Relaxed structures: YGe3

A uniaxial stress strained YGe3 along [010]. Positive strain is tensile. The atoms and the rest of the lattice relaxed, so that the only stress is the imposed one.

YGe3 (Cmcm), relaxed in HSE03:
{"group": "Cmcm", "cell": {"a": 4.019, "b": 21.009, "c": 3.902}, "sites": [["Ge", "4c", 0, 0.1918, 0.25], ["Ge", "4c", 0, 0.3101, 0.25], ["Ge", "4c", 0, 0.4616, 0.75], ["Y", "4c", 0, 0.0831, 0.75]]}

YGe3 (Cmcm), -2% uniaxial strain along [010], relaxed in r2SCAN:
{"group": "Cmcm", "cell": {"a": 4.043, "b": 20.681, "c": 3.914}, "sites": [["Ge", "4c", 0, 0.1917, 0.25], ["Ge", "4c", 0, 0.3104, 0.25], ["Ge", "4c", 0, 0.4615, 0.75], ["Y", "4c", 0, 0.083, 0.75]]}

YGe3 (Cmcm), -2% uniaxial strain along [010], relaxed in PBEsol:
{"group": "Cmcm", "cell": {"a": 4.011, "b": 20.297, "c": 3.895}, "sites": [["Ge", "4c", 0, 0.1901, 0.25], ["Ge", "4c", 0, 0.3115, 0.25], ["Ge", "4c", 0, 0.4597, 0.75], ["Y", "4c", 0, 0.0812, 0.75]]}

YGe3 (Cmcm), -2% uniaxial strain along [010], relaxed in r2SCAN+D3(BJ)-ATM:
{"group": "Cmcm", "cell": {"a": 4.023, "b": 20.6, "c": 3.899}, "sites": [["Ge", "4c", 0, 0.1915, 0.25], ["Ge", "4c", 0, 0.3104, 0.25], ["Ge", "4c", 0, 0.4614, 0.75], ["Y", "4c", 0, 0.0829, 0.75]]}

YGe3 (Cmcm), -2% uniaxial strain along [010], relaxed in HSE06:
{"group": "Cmcm", "cell": {"a": 4.033, "b": 20.581, "c": 3.914}, "sites": [["Ge", "4c", 0, 0.191, 0.75], ["Ge", "4c", 0, 0.3109, 0.75], ["Ge", "4c", 0, 0.4609, 0.25], ["Y", "4c", 0, 0.0821, 0.25]]}

YGe3 (Cmcm), -1% uniaxial strain along [010], relaxed in r2SCAN:
{"group": "Cmcm", "cell": {"a": 4.032, "b": 20.892, "c": 3.905}, "sites": [["Ge", "4c", 0, 0.192, 0.75], ["Ge", "4c", 0, 0.3099, 0.75], ["Ge", "4c", 0, 0.4619, 0.25], ["Y", "4c", 0, 0.0835, 0.25]]}

YGe3 (Cmcm), -1% uniaxial strain along [010], relaxed in PBEsol:
{"group": "Cmcm", "cell": {"a": 4.0, "b": 20.504, "c": 3.885}, "sites": [["Ge", "4c", 0, 0.1905, 0.75], ["Ge", "4c", 0, 0.3111, 0.75], ["Ge", "4c", 0, 0.4602, 0.25], ["Y", "4c", 0, 0.0818, 0.25]]}

YGe3 (Cmcm), -1% uniaxial strain along [010], relaxed in r2SCAN+D3(BJ)-ATM:
{"group": "Cmcm", "cell": {"a": 4.013, "b": 20.81, "c": 3.89}, "sites": [["Ge", "4c", 0, 0.1919, 0.25], ["Ge", "4c", 0, 0.31, 0.25], ["Ge", "4c", 0, 0.4618, 0.75], ["Y", "4c", 0, 0.0834, 0.75]]}

YGe3 (Cmcm), -1% uniaxial strain along [010], relaxed in HSE06:
{"group": "Cmcm", "cell": {"a": 4.022, "b": 20.791, "c": 3.906}, "sites": [["Ge", "4c", 0, 0.1914, 0.25], ["Ge", "4c", 0, 0.3104, 0.25], ["Ge", "4c", 0, 0.4613, 0.75], ["Y", "4c", 0, 0.0827, 0.75]]}

YGe3 (Cmcm), +1% uniaxial strain along [010], relaxed in r2SCAN:
{"group": "Cmcm", "cell": {"a": 4.014, "b": 21.315, "c": 3.888}, "sites": [["Ge", "4c", 0, 0.1928, 0.25], ["Ge", "4c", 0, 0.3091, 0.25], ["Ge", "4c", 0, 0.4626, 0.75], ["Y", "4c", 0, 0.0845, 0.75]]}

YGe3 (Cmcm), +1% uniaxial strain along [010], relaxed in PBEsol:
{"group": "Cmcm", "cell": {"a": 3.981, "b": 20.918, "c": 3.867}, "sites": [["Ge", "4c", 0, 0.1913, 0.25], ["Ge", "4c", 0, 0.3102, 0.25], ["Ge", "4c", 0, 0.4611, 0.75], ["Y", "4c", 0, 0.0828, 0.75]]}

YGe3 (Cmcm), +1% uniaxial strain along [010], relaxed in r2SCAN+D3(BJ)-ATM:
{"group": "Cmcm", "cell": {"a": 3.994, "b": 21.23, "c": 3.872}, "sites": [["Ge", "4c", 0, 0.1927, 0.25], ["Ge", "4c", 0, 0.3092, 0.25], ["Ge", "4c", 0, 0.4625, 0.75], ["Y", "4c", 0, 0.0843, 0.75]]}

YGe3 (Cmcm), +1% uniaxial strain along [010], relaxed in HSE06:
{"group": "Cmcm", "cell": {"a": 4.005, "b": 21.211, "c": 3.889}, "sites": [["Ge", "4c", 0, 0.1923, 0.25], ["Ge", "4c", 0, 0.3096, 0.25], ["Ge", "4c", 0, 0.462, 0.75], ["Y", "4c", 0, 0.0837, 0.75]]}

YGe3 (Cmcm), +2% uniaxial strain along [010], relaxed in r2SCAN:
{"group": "Cmcm", "cell": {"a": 4.004, "b": 21.526, "c": 3.88}, "sites": [["Ge", "4c", 0, 0.1931, 0.75], ["Ge", "4c", 0, 0.3087, 0.75], ["Ge", "4c", 0, 0.4629, 0.25], ["Y", "4c", 0, 0.085, 0.25]]}

YGe3 (Cmcm), +2% uniaxial strain along [010], relaxed in PBEsol:
{"group": "Cmcm", "cell": {"a": 3.971, "b": 21.126, "c": 3.86}, "sites": [["Ge", "4c", 0, 0.1917, 0.25], ["Ge", "4c", 0, 0.3098, 0.25], ["Ge", "4c", 0, 0.4615, 0.75], ["Y", "4c", 0, 0.0833, 0.75]]}

YGe3 (Cmcm), +2% uniaxial strain along [010], relaxed in r2SCAN+D3(BJ)-ATM:
{"group": "Cmcm", "cell": {"a": 3.985, "b": 21.441, "c": 3.864}, "sites": [["Ge", "4c", 0, 0.193, 0.25], ["Ge", "4c", 0, 0.3088, 0.25], ["Ge", "4c", 0, 0.4628, 0.75], ["Y", "4c", 0, 0.0848, 0.75]]}

YGe3 (Cmcm), +2% uniaxial strain along [010], relaxed in HSE06:
{"group": "Cmcm", "cell": {"a": 3.997, "b": 21.421, "c": 3.881}, "sites": [["Ge", "4c", 0, 0.1928, 0.25], ["Ge", "4c", 0, 0.3092, 0.25], ["Ge", "4c", 0, 0.4624, 0.75], ["Y", "4c", 0, 0.0842, 0.75]]}

YGe3 (Cmcm), +2% uniaxial strain along [010], relaxed in HSE03:
{"group": "Cmcm", "cell": {"a": 4.004, "b": 21.429, "c": 3.885}, "sites": [["Ge", "4c", 0, 0.1927, 0.25], ["Ge", "4c", 0, 0.3093, 0.25], ["Ge", "4c", 0, 0.4623, 0.75], ["Y", "4c", 0, 0.0841, 0.75]]}

YGe3 (Cmcm), +2% uniaxial strain along [010], other dimensions held, relaxed in r2SCAN:
{"group": "Cmcm", "cell": {"a": 4.023, "b": 21.526, "c": 3.897}, "sites": [["Ge", "4c", 0, 0.1932, 0.25], ["Ge", "4c", 0, 0.3088, 0.25], ["Ge", "4c", 0, 0.4629, 0.75], ["Y", "4c", 0, 0.0849, 0.75]]}

YGe3 (Cmcm), +2% uniaxial strain along [010], other dimensions held, relaxed in PBEsol:
{"group": "Cmcm", "cell": {"a": 3.99, "b": 21.126, "c": 3.876}, "sites": [["Ge", "4c", 0, 0.1916, 0.25], ["Ge", "4c", 0, 0.3099, 0.25], ["Ge", "4c", 0, 0.4614, 0.75], ["Y", "4c", 0, 0.0832, 0.75]]}

YGe3 (Cmcm), +2% uniaxial strain along [010], other dimensions held, relaxed in r2SCAN+D3(BJ)-ATM:
{"group": "Cmcm", "cell": {"a": 4.003, "b": 21.441, "c": 3.881}, "sites": [["Ge", "4c", 0, 0.193, 0.25], ["Ge", "4c", 0, 0.3088, 0.25], ["Ge", "4c", 0, 0.4628, 0.75], ["Y", "4c", 0, 0.0848, 0.75]]}

YGe3 (Cmcm), +2% uniaxial strain along [010], other dimensions held, relaxed in HSE06:
{"group": "Cmcm", "cell": {"a": 4.011, "b": 21.421, "c": 3.898}, "sites": [["Ge", "4c", 0, 0.1927, 0.25], ["Ge", "4c", 0, 0.3093, 0.25], ["Ge", "4c", 0, 0.4624, 0.75], ["Y", "4c", 0, 0.0841, 0.75]]}
